Crystal record: Hf2MoPtSi2 (Pmc21)

The starting structure is that of HfMoSi (Pnma), with 1/2 of the Mo replaced by Pt in one ordered arrangement.

Structure relaxed by r2SCAN in our DFT code. Also run on that structure: the hybrid HSE06 (our DFT code). Relaxed separately: PBEsol (our DFT code) and the machine-learned potential MACE-MPA-0.

Computing times, on virtual CPUs of a shared AMD EPYC server
Method | k-points | One run
r2SCAN (our DFT code) | 8×4×5 | 2.3 min on 1 CPU
r2SCAN (VASP) | 8×4×5 | not given
PBEsol (our DFT code) | 8×4×5 | 89 s on 1 CPU
SCAN+rVV10 (VASP) | 8×4×5 | not given
r2SCAN+SOC (our DFT code) | 8×4×5 | 3.4 min on 2 CPUs
HSE06 (our DFT code) | 8×4×5 | 1.8 min on 8 CPUs
MACE-MPA-0 | n/a | under 1 s on 1 CPU
One run is the wall time to compute the 12-atom cell from scratch, at fixed geometry with those k-points, plus any analysis of its bands, orbitals and charges, which differs between methods.

HSE06 tends to make a metal's bands too wide and its moments too large, so a GGA is often nearer to measurement. The density of states is a broadened average over interpolated bands, and can be 20% or more from the value at the Fermi level itself.

data_Hf2MoPtSi2
_symmetry_space_group_name_H-M 'Pmc21'
_symmetry_Int_Tables_number 26
_cell_length_a 3.785
_cell_length_b 7.742
_cell_length_c 6.693
_cell_angle_alpha 90
_cell_angle_beta 90
_cell_angle_gamma 90
loop_
_atom_site_label
_atom_site_fract_x
_atom_site_fract_y
_atom_site_fract_z
Si1 0.5 0.6227 0.2281
Si2 0 0.1196 0.2627
Mo1 0.5 0.3127 0.3508
Hf1 0.5 0.073 0.9728
Hf2 0 0.4268 0.0294
Pt1 0 0.184 0.6562

Property | r2SCAN | HSE06 | PBEsol | MACE-MPA-0
Formation energy (eV/atom) | −0.852 | n/a | −0.863 | −0.878
Volume per atom (Å³) | 16.34 | n/a | 16.09 | 16.44
Bulk modulus (GPa) | n/a | n/a | 198 | 186
Density of states within 0.4 eV of E_F (states/eV per atom) | 0.62 | 0.50 | 0.68 | n/a
Shear modulus (GPa) | n/a | n/a | 69 | 81
Debye temperature from elasticity (K) | n/a | n/a | 317 | 342

It has no band gap in r2SCAN, and the states at the Fermi level are mainly Hf d and Mo d. It has none in HSE06 either.

At 0 K, PBEsol finds no imaginary vibration at the zone centre, though MACE-MPA-0 finds a vibration that is very soft or unstable.